Relaxed structures: DyRuAsO

Films of DyRuAsO with (100) faces were cut to different thicknesses. Each has the bulk's composition, and bare surfaces. The in-plane lattice was held at the bulk's, and all atoms relaxed.

DyRuAsO (P4/nmm), spin-polarized, relaxed in PBEsol (our DFT code):
{"group": "P4/nmm", "origin": 2, "cell": {"a": 3.991, "c": 8.004}, "sites": [["As", "2c", 0.25, 0.25, 0.1686], ["Dy", "2c", 0.25, 0.25, 0.6293], ["O", "2b", 0.25, 0.75, 0.5], ["Ru", "2a", 0.25, 0.75, 0]]}

DyRuAsO (P4/nmm), spin-polarized, relaxed in SOGGA (VASP):
{"group": "P4/nmm", "origin": 2, "cell": {"a": 3.984, "c": 7.929}, "sites": [["As", "2c", 0.25, 0.25, 0.1702], ["Dy", "2c", 0.25, 0.25, 0.6308], ["O", "2b", 0.25, 0.75, 0.5], ["Ru", "2a", 0.25, 0.75, 0]]}

DyRuAsO (P4/nmm), spin-polarized, relaxed in r2SCAN (our DFT code):
{"group": "P4/nmm", "origin": 2, "cell": {"a": 4.022, "c": 8.164}, "sites": [["As", "2c", 0.25, 0.25, 0.1637], ["Dy", "2c", 0.25, 0.25, 0.6275], ["O", "2b", 0.25, 0.75, 0.5], ["Ru", "2a", 0.25, 0.75, 0]]}

The (100) surface of DyRuAsO (P4/nmm), 4.0 Å film, spin-polarized, relaxed in PBEsol (our DFT code):
8
Lattice="3.9905 0 0 0 8.0042 0 0 0 14.9952" pbc="T T F"
As 0 0.994 6.171
O 1.995 4.411 6.604
Ru 1.995 7.85 6.584
Dy 0 5.258 7.066
Dy 1.995 2.746 7.929
Ru 0 0.155 8.411
O 0 3.593 8.391
As 1.995 7.01 8.825

The (100) surface of DyRuAsO (P4/nmm), 4.0 Å film, spin-polarized, relaxed in SOGGA (VASP):
8
Lattice="3.9838 0 0 0 7.9218 0 0 0 14.9952" pbc="T T F"
As 0 0.992 6.168
O 1.992 4.364 6.596
Ru 1.992 7.765 6.587
Dy 0 5.212 7.057
Dy 1.992 2.71 7.938
Ru 0 0.156 8.408
O 0 3.557 8.399
As 1.992 6.929 8.827

The (100) surface of DyRuAsO (P4/nmm), 4.0 Å film, spin-polarized, relaxed in r2SCAN (our DFT code):
8
Lattice="4.0217 0 0 0 8.1649 0 0 0 14.9952" pbc="T T F"
As 0 0.992 6.185
O 2.011 4.507 6.621
Ru 2.011 8.026 6.577
Dy 0 5.351 7.076
Dy 2.011 2.814 7.919
Ru 0 0.139 8.418
O 0 3.658 8.374
As 2.011 7.173 8.81
